Relaxed structures from a DFT study of interstitial Cl in AlP (F-43m)

They can include metastable forms and reference structures, such as a clean host or a free molecule. Learned potentials proposed many of the starting structures, and made any amorphous part.

A periodic cell (Al27ClP27, charge -1), relaxed in r2SCAN with forces of up to 0.14 eV/Å left:
55
Lattice="-8.2175 0 8.2175 0 8.2175 8.2175 -8.2175 8.2175 0" pbc="T T T"
Al -2.737 2.733 0.032
Al -5.489 5.483 0.037
Al -2.732 0.032 2.735
Al -0.029 2.733 2.741
Al -8.181 5.483 2.731
Al -5.485 8.183 2.736
P -4.109 4.111 4.11
P -6.852 6.852 4.116
P -9.584 9.585 4.116
Al -5.484 0.033 5.488
Al -8.189 2.734 5.482
Al -5.48 5.479 5.483
Al -0.035 5.482 5.492
Al -8.222 8.209 5.491
Al -2.733 8.184 5.484
Al -5.485 10.948 5.488
Al -10.955 10.954 5.482
P -9.589 6.843 6.848
P -6.851 4.113 6.853
P -4.113 6.853 6.854
P -12.32 9.586 6.854
P -6.857 9.571 6.859
P -9.583 12.319 6.856
Al -8.218 0.007 8.219
Al -5.48 2.733 8.19
Al -8.217 5.486 8.221
Al -2.729 5.483 8.186
Al -10.945 8.21 8.216
Al -5.489 8.208 8.226
Al -8.217 10.939 8.219
P -12.316 12.326 9.455
P -9.583 4.112 9.586
P -6.845 6.84 9.596
P -12.322 6.853 9.585
P -15.061 9.594 9.594
P -9.578 9.573 9.58
P -4.115 9.585 9.586
P -6.854 12.319 9.582
P -9.585 15.069 9.588
Al -8.213 8.21 10.949
Al -10.954 5.479 10.955
Al -10.951 10.949 10.953
Al -5.48 10.954 10.956
Al -13.684 13.687 10.97
P -9.583 6.851 12.323
P -12.329 9.453 12.327
P -6.851 9.585 12.323
P -15.198 12.327 12.339
Cl -12.325 12.313 12.333
P -9.455 12.33 12.317
P -12.325 15.204 12.33
Al -10.967 13.689 13.689
P -9.593 9.595 15.062
P -15.067 15.069 15.069
P -12.337 12.328 15.203

A periodic cell (Al27ClP27, charge +1), relaxed in r2SCAN with forces of up to 0.16 eV/Å left:
55
Lattice="-8.2175 0 8.2175 0 8.2175 8.2175 -8.2175 8.2175 0" pbc="T T T"
Al -0.188 0.017 0.19
Al -2.685 0.225 2.684
Al -5.491 2.75 2.774
Al -2.75 5.466 2.754
Al -5.499 8.187 2.759
P -4.127 4.11 4.128
P -6.865 6.82 4.124
P -9.561 9.644 4.155
Al -2.774 2.749 5.493
Al -5.5 5.455 5.502
Al -8.208 8.208 5.483
Al -2.757 8.188 5.501
Al -8.24 13.681 5.495
Al -5.921 0.342 5.921
P -9.584 6.826 6.822
P -6.833 9.586 6.834
P -6.865 4.074 6.867
P -4.122 6.819 6.865
P -12.325 9.586 6.894
P -9.585 12.288 6.854
Al -10.984 2.785 8.206
Al -8.223 5.463 8.227
Al -10.969 8.151 8.222
Al -5.48 8.208 8.209
Al -13.74 10.9 8.235
Al -8.219 10.91 8.219
Al -10.989 13.625 8.194
Al -5.492 13.681 8.243
P -12.295 12.168 9.513
P -9.597 4.113 9.6
P -12.346 6.827 9.603
P -6.817 6.826 9.586
P -9.566 9.505 9.569
P -15.111 9.569 9.638
P -4.153 9.646 9.559
P -6.856 12.289 9.586
P -9.709 14.952 9.71
Al -13.639 13.56 10.78
Al -10.938 10.848 10.941
Al -8.217 8.152 10.973
Al -16.421 11 10.989
Al -8.193 13.627 10.99
P -11.783 14.736 11.786
P -9.6 6.829 12.348
P -12.332 9.549 12.333
P -6.895 9.592 12.327
P -9.512 12.171 12.296
P -15.024 12.361 12.318
Cl -13.351 14.921 13.337
Al -10.778 13.56 13.644
Al -13.679 10.95 13.681
Al -8.234 10.904 13.741
P -12.315 12.361 15.025
P -9.637 9.571 15.113
P -15.308 15.05 15.311

A periodic cell (Al27ClP27, net moment 1 μB), relaxed in r2SCAN with forces of up to 0.21 eV/Å left:
55
Lattice="-8.2175 0 8.2175 0 8.2175 8.2175 -8.2175 8.2175 0" pbc="T T T"
Al -0.153 0.023 0.154
Al -2.681 0.172 2.684
Al -2.74 5.466 2.739
Al -5.481 2.734 2.76
Al -5.498 8.193 2.75
P -4.112 4.108 4.112
P -6.86 6.817 4.11
P -9.554 9.63 4.135
Al -8.158 2.631 5.544
Al -2.756 2.736 5.481
Al -5.489 5.46 5.49
Al -8.208 8.199 5.475
Al -2.75 8.192 5.497
Al -8.248 13.667 5.499
Al -6.088 0.502 6.089
P -9.585 6.824 6.821
P -6.837 9.579 6.838
P -6.849 4.105 6.853
P -4.11 6.817 6.859
P -12.279 9.582 6.854
P -9.595 12.282 6.852
Al -5.54 2.631 8.162
Al -8.205 5.47 8.209
Al -10.969 8.171 8.204
Al -5.473 8.2 8.209
Al -8.223 10.913 8.224
Al -10.991 13.618 8.209
Al -5.501 13.668 8.247
P -12.329 12.159 9.497
P -9.582 4.114 9.584
P -12.343 6.83 9.59
P -6.817 6.824 9.587
P -9.573 9.509 9.574
P -15.107 9.571 9.64
P -4.133 9.629 9.556
P -6.852 12.284 9.597
P -9.681 14.963 9.682
Al -13.642 13.561 10.797
Al -10.937 10.876 10.94
Al -8.204 8.17 10.969
Al -16.414 10.993 10.983
Al -8.208 13.617 10.994
P -11.864 14.753 11.874
P -9.592 6.829 12.341
P -12.328 9.556 12.328
P -6.856 9.579 12.279
P -9.494 12.156 12.335
P -15.028 12.36 12.324
Cl -13.403 15.03 13.409
Al -13.683 10.946 13.684
Al -10.793 13.556 13.651
P -12.322 12.356 15.032
P -9.641 9.57 15.107
P -15.324 14.986 15.32
Al -10.979 10.992 16.417

A periodic cell (Al64ClP64, charge -1), relaxed in r2SCAN:
129
Lattice="-10.9567 0 10.9567 0 10.9567 10.9567 -10.9567 10.9567 0" pbc="T T T"
Al -5.471 5.468 0.047
Al -8.231 8.228 0.051
Al -2.742 -0.002 2.743
P -4.105 4.106 4.105
P -6.848 6.849 4.11
P -9.591 9.593 4.106
P -12.327 12.329 4.108
Al -5.468 0.049 5.469
Al -5.475 5.475 5.476
Al -0.046 5.468 5.472
Al -13.646 8.228 5.465
Al -8.22 8.221 5.476
Al -10.96 10.959 5.481
Al -8.229 13.649 5.468
Al -13.695 13.694 5.483
P -6.848 4.111 6.848
P -9.587 6.849 6.848
P -4.109 6.849 6.849
P -6.848 9.588 6.849
P -12.313 9.602 6.851
P -15.051 12.34 6.853
P -9.601 12.313 6.851
P -12.341 15.052 6.853
Al -8.227 0.049 8.229
Al -13.651 5.468 8.225
Al -8.22 5.476 8.221
Al -10.958 8.22 8.22
Al -5.475 8.221 8.221
Al -0.05 8.227 8.232
Al -13.696 10.954 8.223
Al -8.22 10.956 8.221
Al -5.468 13.65 8.228
Al -16.434 13.695 8.22
Al -10.957 13.694 8.222
Al -13.697 16.432 8.221
P -9.591 4.108 9.592
P -6.848 6.849 9.587
P -12.315 6.851 9.6
P -15.061 9.592 9.592
P -9.59 9.589 9.591
P -4.105 9.593 9.592
P -17.8 12.34 9.603
P -12.326 12.325 9.588
P -6.85 12.313 9.601
P -15.063 15.062 9.591
P -9.597 15.055 9.598
P -12.342 17.801 9.604
Al -10.953 -0.001 10.954
Al -13.699 2.744 10.954
Al -10.959 5.484 10.96
Al -13.697 8.221 10.956
Al -8.219 8.22 10.959
Al -16.43 10.954 10.957
Al -10.961 10.958 10.962
Al -5.481 10.96 10.96
Al -19.171 13.695 10.959
Al -13.693 13.689 10.961
Al -8.221 13.694 10.958
Al -16.433 16.432 10.957
Al -10.958 16.429 10.959
Al -13.694 19.173 10.96
P -12.326 4.11 12.326
P -15.053 6.851 12.339
P -9.599 6.851 12.315
P -17.803 9.603 12.341
P -12.326 9.584 12.328
P -6.85 9.602 12.314
P -20.545 12.33 12.326
P -15.066 12.324 12.328
P -9.586 12.325 12.327
P -4.107 12.329 12.327
P -17.801 15.052 12.313
P -12.326 15.063 12.327
P -6.852 15.052 12.34
P -15.05 17.801 12.312
P -9.604 17.801 12.342
P -12.326 20.548 12.326
Al -5.464 8.228 13.648
Al -10.954 2.744 13.7
Al -13.694 5.483 13.694
Al -8.225 5.467 13.651
Al -16.433 8.219 13.696
Al -10.954 8.221 13.699
Al -19.172 10.96 13.694
Al -13.692 10.957 13.693
Al -8.222 10.954 13.698
Al -16.431 13.694 13.696
Al -10.96 13.689 13.694
Al -5.482 13.694 13.695
Al -13.694 16.429 13.696
Al -8.22 16.432 13.697
Al -10.959 19.173 13.694
P -17.8 17.805 14.908
P -12.338 6.851 15.053
P -15.063 9.588 15.064
P -9.591 9.591 15.063
P -17.803 12.313 15.052
P -12.327 12.325 15.067
P -6.852 12.34 15.051
P -20.544 15.068 15.067
P -15.055 15.056 15.056
P -9.589 15.062 15.064
P -12.311 17.801 15.05
P -15.066 20.547 15.067
Al -13.694 8.219 16.435
Al -16.432 10.956 16.433
Al -10.956 10.954 16.431
Al -13.695 13.694 16.432
Al -8.219 13.695 16.435
Al -16.437 16.437 16.437
Al -10.956 16.432 16.433
Al -19.165 19.165 16.444
P -12.339 9.603 17.803
P -15.052 12.313 17.803
P -9.602 12.339 17.801
P -17.806 14.907 17.805
P -12.313 15.052 17.802
P -20.702 17.806 17.81
Cl -17.804 17.8 17.807
P -14.907 17.807 17.8
P -17.804 20.703 17.806
Al -13.694 10.96 19.172
Al -10.958 13.695 19.171
Al -19.173 16.437 19.174
Al -16.443 19.167 19.168
P -12.326 12.33 20.545
P -15.067 15.068 20.544
P -20.544 20.546 20.544
P -17.81 17.806 20.704

A periodic cell (Al64ClP64, charge +1), relaxed in r2SCAN:
129
Lattice="-10.9567 0 10.9567 0 10.9567 10.9567 -10.9567 10.9567 0" pbc="T T T"
Al -2.777 2.749 0.03
Al -8.227 8.231 0.008
Al -0.162 0.062 0.161
Al -5.491 2.774 2.73
Al -2.748 5.493 2.746
Al -5.484 8.214 2.741
Al -8.235 10.954 2.75
Al -0.032 2.749 2.775
P -4.117 4.122 4.115
P -6.858 6.851 4.108
P -9.597 9.579 4.111
P -12.353 12.32 4.133
Al -5.373 0.145 5.37
Al -8.217 2.769 5.495
Al -2.731 2.774 5.489
Al -5.481 5.495 5.479
Al -8.224 8.213 5.483
Al -2.742 8.214 5.482
Al -10.963 10.947 5.482
Al -5.481 10.939 5.479
Al -8.22 13.675 5.477
P -9.593 6.839 6.848
P -12.328 9.569 6.844
P -6.851 9.577 6.849
P -9.588 12.311 6.847
P -6.856 4.131 6.854
P -4.11 6.851 6.855
P -15.052 12.362 6.872
P -12.309 15.08 6.856
Al -11.015 2.779 8.24
Al -5.497 2.769 8.215
Al -8.234 5.482 8.232
Al -2.739 5.476 8.217
Al -10.96 8.202 8.221
Al -5.484 8.213 8.222
Al -0.01 8.231 8.225
Al -13.683 10.946 8.208
Al -8.22 10.941 8.218
Al -2.752 10.955 8.233
Al -10.946 13.689 8.212
Al -5.479 13.675 8.218
Al -8.656 0.413 8.654
P -15.076 9.574 9.549
P -9.605 4.111 9.603
P -12.331 6.837 9.59
P -6.849 6.84 9.591
P -9.587 9.57 9.585
P -4.113 9.579 9.594
P -12.317 12.315 9.576
P -6.849 12.311 9.585
P -15.058 15.055 9.585
P -9.574 15.066 9.571
P -12.316 17.794 9.58
P -17.805 12.394 9.657
Al -10.95 10.943 10.948
Al -13.691 13.672 10.946
Al -8.214 13.69 10.944
Al -16.432 16.419 10.945
Al -10.948 16.419 10.946
Al -13.7 19.156 10.944
Al -8.241 2.779 11.013
Al -10.976 5.477 10.975
Al -13.702 8.211 10.951
Al -8.222 8.202 10.958
Al -16.451 10.921 10.953
Al -5.484 10.948 10.961
P -12.347 4.111 12.344
P -9.592 6.837 12.329
P -15.077 6.852 12.321
P -17.82 9.586 12.333
P -12.319 9.571 12.317
P -6.845 9.569 12.325
P -15.059 12.287 12.301
P -9.578 12.315 12.314
P -17.781 15.041 12.322
P -12.311 15.038 12.309
P -6.859 15.08 12.307
P -15.044 17.77 12.306
P -9.583 17.794 12.313
P -20.572 12.348 12.366
P -4.135 12.321 12.351
P -12.407 20.508 12.405
Al -8.243 5.4 13.644
Al -16.429 19.126 13.649
Al -10.952 8.211 13.701
Al -13.689 10.93 13.688
Al -8.21 10.946 13.68
Al -2.78 10.955 13.735
Al -16.426 13.646 13.68
Al -10.948 13.672 13.688
Al -13.68 16.398 13.678
Al -8.219 16.434 13.694
Al -10.946 19.156 13.698
P -17.751 17.647 14.941
P -6.875 12.362 15.049
P -15.033 14.999 15.031
P -12.308 17.77 15.042
P -12.322 6.853 15.075
P -15.066 9.579 15.064
P -9.55 9.575 15.074
P -17.805 12.31 15.065
P -12.303 12.287 15.057
P -20.554 15.056 15.083
P -9.587 15.055 15.056
P -15.078 20.476 15.076
Al -19.122 19 16.227
Al -10.954 10.921 16.45
Al -13.682 13.646 16.425
Al -16.402 16.343 16.401
Al -21.9 16.45 16.447
Al -10.947 16.419 16.431
Al -13.651 19.126 16.427
P -17.284 20.158 17.283
P -14.943 17.648 17.749
P -12.334 9.587 17.819
P -15.067 12.31 17.803
P -9.66 12.397 17.803
P -17.797 15.041 17.795
P -12.325 15.041 17.779
P -20.503 17.833 17.789
Cl -18.783 20.477 18.774
Al -16.229 19 19.121
Al -19.156 16.426 19.153
Al -13.646 16.357 19.197
P -17.792 17.832 20.501
P -12.368 12.348 20.57
P -15.085 15.056 20.551
P -20.758 20.579 20.756
Al -16.449 16.449 21.898

A periodic cell (Al64ClP64, net moment 1 μB), relaxed in r2SCAN:
129
Lattice="-10.9567 0 10.9567 0 10.9567 10.9567 -10.9567 10.9567 0" pbc="T T T"
Al -0.133 0.069 0.134
Al -5.485 2.764 2.74
Al -2.743 5.49 2.744
Al -5.488 8.215 2.74
Al -8.239 10.95 2.751
Al -10.981 13.702 2.781
P -4.114 4.125 4.115
P -6.854 6.847 4.111
P -9.601 9.574 4.115
P -12.352 12.32 4.134
Al -5.383 0.119 5.385
Al -8.219 2.758 5.492
Al -2.739 2.764 5.487
Al -5.483 5.487 5.484
Al -8.225 8.209 5.483
Al -2.739 8.215 5.488
Al -10.964 10.948 5.483
Al -5.481 10.939 5.481
Al -8.221 13.675 5.478
P -9.595 6.839 6.848
P -12.329 9.571 6.849
P -6.856 4.123 6.857
P -4.11 6.847 6.854
P -6.853 9.576 6.854
P -9.592 12.316 6.854
P -15.053 12.353 6.867
P -12.318 15.076 6.855
Al -5.489 2.759 8.221
Al -8.232 5.485 8.233
Al -10.96 8.2 8.223
Al -5.481 8.208 8.226
Al -13.694 10.943 8.212
Al -8.221 10.944 8.222
Al -2.75 10.949 8.239
Al -10.957 13.691 8.22
Al -5.478 13.675 8.222
Al -13.705 16.428 8.226
Al -10.977 19.17 8.241
Al -10.968 2.735 8.258
Al -8.812 0.55 8.812
P -9.6 4.127 9.601
P -12.336 6.838 9.592
P -6.847 6.839 9.596
P -15.081 9.57 9.558
P -9.588 9.572 9.589
P -4.114 9.574 9.601
P -12.325 12.31 9.582
P -6.853 12.316 9.594
P -17.772 12.391 9.642
P -15.064 15.058 9.591
P -9.579 15.063 9.58
P -12.332 17.782 9.591
Al -16.453 10.934 10.948
Al -8.257 2.735 10.969
Al -10.968 5.482 10.97
Al -13.705 8.211 10.952
Al -8.222 8.199 10.961
Al -10.955 10.943 10.956
Al -5.482 10.947 10.965
Al -13.701 13.671 10.951
Al -8.219 13.69 10.958
Al -2.78 13.702 10.983
Al -16.444 16.411 10.96
Al -10.957 16.417 10.958
Al -13.703 19.152 10.961
Al -8.241 19.171 10.977
P -12.34 4.109 12.341
P -9.59 6.837 12.337
P -15.075 6.852 12.325
P -17.822 9.585 12.328
P -12.324 9.572 12.325
P -6.848 9.57 12.33
P -15.066 12.29 12.312
P -9.581 12.31 12.326
P -17.81 15.025 12.312
P -12.318 15.031 12.319
P -6.855 15.075 12.319
P -15.058 17.772 12.319
P -9.591 17.783 12.333
P -20.57 12.347 12.379
P -4.133 12.32 12.352
P -12.395 20.521 12.394
Al -10.95 8.211 13.706
Al -13.694 10.939 13.695
Al -8.211 10.943 13.695
Al -16.439 13.657 13.68
Al -10.95 13.671 13.702
Al -19.19 16.361 13.653
Al -13.686 16.4 13.687
Al -8.224 16.428 13.706
Al -16.434 19.133 13.67
Al -10.961 19.153 13.703
Al -13.73 21.91 13.732
P -15.041 15.003 15.043
P -17.764 17.665 14.966
P -12.324 6.851 15.076
P -15.066 9.575 15.066
P -9.557 9.57 15.081
P -17.808 12.307 15.067
P -12.312 12.29 15.067
P -6.867 12.353 15.054
P -20.554 15.062 15.089
P -9.59 15.057 15.065
P -12.318 17.772 15.059
P -15.071 20.491 15.072
Al -19.135 19.016 16.266
Al -13.679 13.656 16.441
Al -16.411 16.352 16.413
Al -10.959 16.41 16.446
Al -13.668 19.134 16.435
Al -10.947 10.933 16.454
Al -21.903 16.451 16.453
P -17.347 20.179 17.349
P -12.328 9.584 17.822
P -15.067 12.307 17.809
P -9.643 12.39 17.773
P -17.806 15.042 17.806
P -12.311 15.025 17.812
P -14.964 17.665 17.765
P -20.515 17.83 17.802
Cl -18.833 20.576 18.834
Al -16.265 19.015 19.136
Al -19.164 16.431 19.165
Al -13.652 16.36 19.193
P -17.801 17.829 20.516
P -12.379 12.346 20.571
P -15.088 15.062 20.555
P -20.776 20.516 20.774
Al -16.452 16.451 21.905

A periodic cell (Al27ClP27, charge +1), relaxed in r2SCAN:
55
Lattice="-8.2175 0 8.2175 0 8.2175 8.2175 -8.2175 8.2175 0" pbc="T T T"
Al -8.218 8.198 0.131
Al -5.045 3.166 2.514
Al -8.179 5.472 2.793
Al -10.946 8.238 2.8
P -3.808 4.396 4.129
P -6.811 6.854 4.135
P -9.566 9.611 4.14
Cl -5.958 2.31 4.283
Al -5.449 5.481 5.494
Al -8.189 8.226 5.485
Al -10.939 10.97 5.494
Al -2.776 8.28 5.632
Al -8.139 13.637 5.632
P -6.872 4.031 6.778
P -9.576 6.852 6.817
P -12.4 9.557 6.773
P -4.112 6.839 6.911
P -6.818 9.606 6.854
P -9.59 12.322 6.911
Al -8.188 5.437 8.126
Al -10.995 8.234 8.117
Al -5.496 2.713 8.202
Al -5.448 8.265 8.221
Al -8.16 10.974 8.216
Al -10.924 2.814 8.31
Al -13.61 5.492 8.302
Al -10.955 13.692 8.282
P -6.793 6.787 9.481
P -9.662 9.641 9.471
P -9.499 4.188 9.637
P -12.238 6.919 9.63
P -15.041 9.602 9.644
P -4.059 9.618 9.612
P -12.353 12.302 9.589
P -6.81 12.365 9.598
P -9.598 15.042 9.678
Al -8.287 8.161 10.55
Al -10.696 5.723 10.968
Al -13.66 8.238 11.001
Al -16.399 10.978 11.006
Al -10.971 10.956 10.964
Al -13.692 13.685 10.967
P -9.57 12.284 12.324
P -12.357 15.074 12.332
P -12.293 9.599 12.379
P -15.038 12.351 12.378
P -9.375 7.041 12.6
P -7.709 8.709 12.637
Al -8.361 10.823 13.74
Al -13.653 10.983 13.737
Al -10.944 13.69 13.681
Al -13.82 16.276 13.746
P -12.285 12.356 15.109
P -9.631 9.594 15.26
P -15.051 15.001 15.262

A periodic cell (Al27ClP27, charge +1), relaxed in HSE06:
55
Lattice="-8.2175 0 8.2175 0 8.2175 8.2175 -8.2175 8.2175 0" pbc="T T T"
Al -5.487 5.466 0.021
Al -0.188 0.011 0.189
Al -2.685 0.226 2.686
Al -5.491 2.754 2.774
Al -2.746 5.465 2.75
Al -5.5 8.191 2.759
P -4.125 4.116 4.126
P -6.861 6.82 4.121
P -9.555 9.644 4.16
Al -10.769 5.337 5.432
Al -2.773 2.752 5.492
Al -5.502 5.456 5.503
Al -8.205 8.201 5.484
Al -2.756 8.191 5.501
Al -8.237 13.684 5.492
Al -5.92 0.341 5.921
P -9.586 6.83 6.828
P -6.838 9.582 6.839
P -6.864 4.074 6.867
P -4.119 6.819 6.861
P -12.321 9.589 6.897
P -9.582 12.291 6.852
Al -10.987 2.789 8.204
Al -8.22 5.464 8.225
Al -10.975 8.148 8.229
Al -5.482 8.2 8.206
Al -13.743 10.898 8.236
Al -8.218 10.912 8.219
Al -10.986 13.629 8.193
P -12.29 12.167 9.509
P -9.593 4.113 9.596
P -12.35 6.826 9.61
P -6.824 6.83 9.59
P -9.565 9.505 9.567
P -15.116 9.569 9.64
P -4.159 9.645 9.555
P -6.853 12.293 9.581
P -9.713 14.955 9.714
Al -13.644 13.555 10.771
Al -10.939 10.843 10.942
Al -8.201 2.788 10.99
Al -8.225 8.151 10.978
Al -8.192 13.63 10.987
P -11.788 14.724 11.792
P -12.335 9.55 12.337
P -6.897 9.594 12.324
P -9.508 12.168 12.291
P -15.017 12.364 12.322
P -9.606 6.826 12.352
Cl -13.342 14.921 13.331
Al -13.684 10.945 13.685
Al -8.235 10.902 13.744
P -12.319 12.362 15.018
P -9.639 9.571 15.116
P -15.304 15.048 15.307

A periodic cell (Al27ClP27, net moment 1 μB), relaxed in HSE06:
55
Lattice="-8.2175 0 8.2175 0 8.2175 8.2175 -8.2175 8.2175 0" pbc="T T T"
Al -0.153 0.014 0.155
Al -2.681 0.169 2.683
Al -2.741 5.469 2.741
Al -5.501 8.196 2.746
Al -5.483 2.738 2.758
P -4.111 4.108 4.112
P -6.853 6.82 4.111
P -9.55 9.629 4.139
Al -8.164 2.64 5.539
Al -2.753 2.74 5.483
Al -5.489 5.459 5.49
Al -8.206 8.194 5.478
Al -2.746 8.197 5.501
Al -8.247 13.67 5.494
Al -6.088 0.499 6.09
P -9.587 6.824 6.827
P -6.838 9.577 6.839
P -6.849 4.103 6.853
P -4.11 6.819 6.853
P -12.282 9.587 6.856
P -9.587 12.284 6.852
Al -5.536 2.64 8.169
Al -8.209 5.465 8.213
Al -10.972 8.173 8.207
Al -5.476 8.194 8.206
Al -8.222 10.909 8.224
Al -10.987 13.624 8.203
Al -5.496 13.671 8.247
P -12.315 12.165 9.498
P -9.587 4.111 9.589
P -12.344 6.834 9.593
P -6.823 6.825 9.589
P -9.576 9.51 9.577
P -15.109 9.573 9.63
P -4.139 9.628 9.552
P -6.853 12.286 9.591
P -9.687 14.96 9.687
Al -13.648 13.553 10.79
Al -10.942 10.869 10.945
Al -8.207 8.171 10.972
Al -16.411 10.995 10.983
Al -8.203 13.625 10.991
P -11.875 14.744 11.883
P -9.595 6.833 12.343
P -12.333 9.548 12.331
P -6.858 9.583 12.281
P -9.495 12.161 12.32
P -15.023 12.36 12.329
Cl -13.396 15.027 13.401
Al -13.683 10.942 13.685
Al -10.786 13.549 13.655
P -12.326 12.356 15.028
P -9.63 9.57 15.109
P -15.321 14.981 15.315
Al -10.979 10.992 16.414

A periodic cell (Al27ClP27, charge -1), relaxed in HSE06:
55
Lattice="-8.2175 0 8.2175 0 8.2175 8.2175 -8.2175 8.2175 0" pbc="T T T"
Al -2.737 2.733 0.032
Al -5.489 5.483 0.037
Al -2.732 0.032 2.735
Al -0.029 2.733 2.741
Al -8.181 5.483 2.731
Al -5.485 8.183 2.736
P -4.109 4.111 4.11
P -6.852 6.852 4.116
P -9.584 9.585 4.116
Al -5.484 0.033 5.488
Al -8.189 2.734 5.482
Al -5.48 5.479 5.483
Al -0.035 5.482 5.492
Al -8.222 8.209 5.491
Al -2.733 8.184 5.484
Al -5.485 10.948 5.488
Al -10.955 10.954 5.482
P -9.589 6.843 6.848
P -6.851 4.113 6.853
P -4.113 6.853 6.854
P -12.32 9.586 6.854
P -6.857 9.571 6.859
P -9.583 12.319 6.856
Al -8.218 0.007 8.219
Al -5.48 2.733 8.19
Al -8.217 5.486 8.221
Al -2.729 5.483 8.186
Al -10.945 8.21 8.216
Al -5.489 8.208 8.226
Al -8.217 10.939 8.219
P -12.316 12.326 9.455
P -9.583 4.112 9.586
P -6.845 6.84 9.596
P -12.322 6.853 9.585
P -15.061 9.594 9.594
P -9.578 9.573 9.58
P -4.115 9.585 9.586
P -6.854 12.319 9.582
P -9.585 15.069 9.588
Al -8.213 8.21 10.949
Al -10.954 5.479 10.955
Al -10.951 10.949 10.953
Al -5.48 10.954 10.956
Al -13.684 13.687 10.97
P -9.583 6.851 12.323
P -12.329 9.453 12.327
P -6.851 9.585 12.323
P -15.198 12.327 12.339
Cl -12.325 12.313 12.333
P -9.455 12.33 12.317
P -12.325 15.204 12.33
Al -10.967 13.689 13.689
P -9.593 9.595 15.062
P -15.067 15.069 15.069
P -12.337 12.328 15.203

A periodic cell (Al27ClP27, charge +1), relaxed in DD-RSH-CAM:
55
Lattice="-8.2175 0 8.2175 0 8.2175 8.2175 -8.2175 8.2175 0" pbc="T T T"
Al -5.486 5.466 0.021
Al -0.188 0.01 0.189
Al -2.688 0.227 2.688
Al -2.746 5.464 2.75
Al -5.49 2.754 2.774
Al -5.5 8.191 2.759
P -4.125 4.117 4.126
P -6.861 6.82 4.121
P -9.554 9.645 4.16
Al -10.77 5.339 5.432
Al -2.773 2.753 5.491
Al -5.502 5.456 5.504
Al -8.205 8.2 5.484
Al -2.756 8.191 5.502
Al -8.237 13.684 5.491
Al -5.916 0.338 5.917
P -9.586 6.83 6.828
P -6.838 9.582 6.839
P -6.864 4.073 6.867
P -4.119 6.819 6.861
P -12.32 9.588 6.896
P -9.581 12.291 6.852
Al -10.987 2.789 8.203
Al -8.22 5.463 8.225
Al -10.975 8.147 8.229
Al -5.482 8.2 8.206
Al -13.741 10.897 8.235
Al -8.218 10.912 8.22
Al -10.986 13.628 8.193
P -12.291 12.167 9.51
P -9.593 4.113 9.596
P -12.35 6.826 9.611
P -6.825 6.831 9.589
P -9.566 9.506 9.567
P -15.116 9.569 9.639
P -4.16 9.646 9.554
P -6.852 12.294 9.581
P -9.715 14.954 9.716
Al -13.645 13.556 10.773
Al -10.94 10.843 10.943
Al -8.225 8.15 10.978
Al -16.418 11.005 10.99
Al -8.192 13.63 10.988
P -11.791 14.727 11.795
P -12.335 9.55 12.337
P -6.896 9.593 12.323
P -9.509 12.169 12.292
P -15.017 12.364 12.322
P -9.606 6.827 12.352
Cl -13.343 14.921 13.332
Al -13.684 10.945 13.685
Al -8.234 10.901 13.743
P -12.319 12.362 15.018
P -9.638 9.571 15.116
P -15.302 15.046 15.306

A periodic cell (Al27ClP27, net moment 1 μB), relaxed in DD-RSH-CAM:
55
Lattice="-8.2175 0 8.2175 0 8.2175 8.2175 -8.2175 8.2175 0" pbc="T T T"
Al -0.153 0.012 0.155
Al -2.684 0.169 2.686
Al -2.741 5.469 2.741
Al -5.502 8.196 2.745
Al -5.482 2.738 2.758
P -4.111 4.109 4.113
P -6.853 6.82 4.111
P -9.549 9.63 4.14
Al -8.165 2.641 5.537
Al -2.753 2.74 5.483
Al -5.489 5.459 5.491
Al -8.206 8.194 5.479
Al -2.746 8.197 5.501
Al -8.247 13.67 5.493
Al -6.084 0.494 6.085
P -9.587 6.824 6.827
P -6.837 9.577 6.839
P -6.849 4.101 6.853
P -4.11 6.819 6.853
P -12.282 9.587 6.855
P -9.586 12.284 6.851
Al -5.533 2.641 8.17
Al -8.208 5.465 8.213
Al -10.972 8.172 8.208
Al -5.476 8.194 8.206
Al -8.222 10.909 8.224
Al -10.987 13.624 8.203
Al -5.495 13.67 8.247
P -12.315 12.166 9.499
P -9.587 4.11 9.588
P -12.344 6.834 9.594
P -6.824 6.825 9.589
P -9.576 9.511 9.578
P -15.109 9.573 9.629
P -4.14 9.629 9.551
P -6.853 12.286 9.591
P -9.689 14.96 9.689
Al -13.648 13.554 10.791
Al -10.943 10.869 10.946
Al -8.207 8.17 10.973
Al -16.41 10.994 10.983
Al -8.203 13.625 10.991
P -11.879 14.746 11.886
P -9.596 6.834 12.343
P -12.333 9.548 12.332
P -6.857 9.582 12.281
P -9.497 12.163 12.32
P -15.023 12.36 12.329
Cl -13.397 15.026 13.402
Al -13.683 10.942 13.685
Al -10.787 13.55 13.656
P -12.326 12.356 15.028
P -9.628 9.571 15.108
P -15.319 14.98 15.314
Al -10.979 10.992 16.413

A periodic cell (Al27ClP27, charge -1), relaxed in DD-RSH-CAM:
55
Lattice="-8.2175 0 8.2175 0 8.2175 8.2175 -8.2175 8.2175 0" pbc="T T T"
Al -2.737 2.733 0.032
Al -5.489 5.483 0.037
Al -2.732 0.032 2.735
Al -0.029 2.733 2.741
Al -8.181 5.483 2.731
Al -5.485 8.183 2.736
P -4.109 4.111 4.11
P -6.852 6.852 4.116
P -9.584 9.585 4.116
Al -5.484 0.033 5.488
Al -8.189 2.734 5.482
Al -5.48 5.479 5.483
Al -0.035 5.482 5.492
Al -8.222 8.209 5.491
Al -2.733 8.184 5.484
Al -5.485 10.948 5.488
Al -10.955 10.954 5.482
P -9.589 6.843 6.848
P -6.851 4.113 6.853
P -4.113 6.853 6.854
P -12.32 9.586 6.854
P -6.857 9.571 6.859
P -9.583 12.319 6.856
Al -8.218 0.007 8.219
Al -5.48 2.733 8.19
Al -8.217 5.486 8.221
Al -2.729 5.483 8.186
Al -10.945 8.21 8.216
Al -5.489 8.208 8.226
Al -8.217 10.939 8.219
P -12.316 12.326 9.455
P -9.583 4.112 9.586
P -6.845 6.84 9.596
P -12.322 6.853 9.585
P -15.061 9.594 9.594
P -9.578 9.573 9.58
P -4.115 9.585 9.586
P -6.854 12.319 9.582
P -9.585 15.069 9.588
Al -8.213 8.21 10.949
Al -10.954 5.479 10.955
Al -10.951 10.949 10.953
Al -5.48 10.954 10.956
Al -13.684 13.687 10.97
P -9.583 6.851 12.323
P -12.329 9.453 12.327
P -6.851 9.585 12.323
P -15.198 12.327 12.339
Cl -12.325 12.313 12.333
P -9.455 12.33 12.317
P -12.325 15.204 12.33
Al -10.967 13.689 13.689
P -9.593 9.595 15.062
P -15.067 15.069 15.069
P -12.337 12.328 15.203
